Relaxed structures: Pt3Sn

Hydrostatic pressure was applied to Pt3Sn. The atoms and the lattice relaxed at each pressure.

Pt3Sn (Pm-3m), at 2 GPa, relaxed in PBEsol (our DFT code):
{"group": "Pm-3m", "cell": {"a": 3.995}, "sites": [["Pt", "3c", 0, 0.5, 0.5], ["Sn", "1a", 0, 0, 0]]}

Pt3Sn (Pm-3m), at 2 GPa, relaxed in PBE (SIESTA):
{"group": "Pm-3m", "cell": {"a": 4.061}, "sites": [["Pt", "3c", 0, 0.5, 0.5], ["Sn", "1a", 0, 0, 0]]}

Pt3Sn (Pm-3m), at 4 GPa, relaxed in PBEsol (our DFT code):
{"group": "Pm-3m", "cell": {"a": 3.984}, "sites": [["Pt", "3c", 0, 0.5, 0.5], ["Sn", "1a", 0, 0, 0]]}

Pt3Sn (Pm-3m), at 4 GPa, relaxed in PBE (SIESTA):
{"group": "Pm-3m", "cell": {"a": 4.048}, "sites": [["Pt", "3c", 0, 0.5, 0.5], ["Sn", "1a", 0, 0, 0]]}

Pt3Sn (Pm-3m), at 8 GPa, relaxed in PBEsol (our DFT code):
{"group": "Pm-3m", "cell": {"a": 3.964}, "sites": [["Pt", "3c", 0, 0.5, 0.5], ["Sn", "1a", 0, 0, 0]]}

Pt3Sn (Pm-3m), at 8 GPa, relaxed in LDA (VASP):
{"group": "Pm-3m", "cell": {"a": 3.948}, "sites": [["Pt", "3c", 0, 0.5, 0.5], ["Sn", "1a", 0, 0, 0]]}

Pt3Sn (Pm-3m), at 8 GPa, relaxed in PBE (SIESTA):
{"group": "Pm-3m", "cell": {"a": 4.025}, "sites": [["Pt", "3c", 0, 0.5, 0.5], ["Sn", "1a", 0, 0, 0]]}
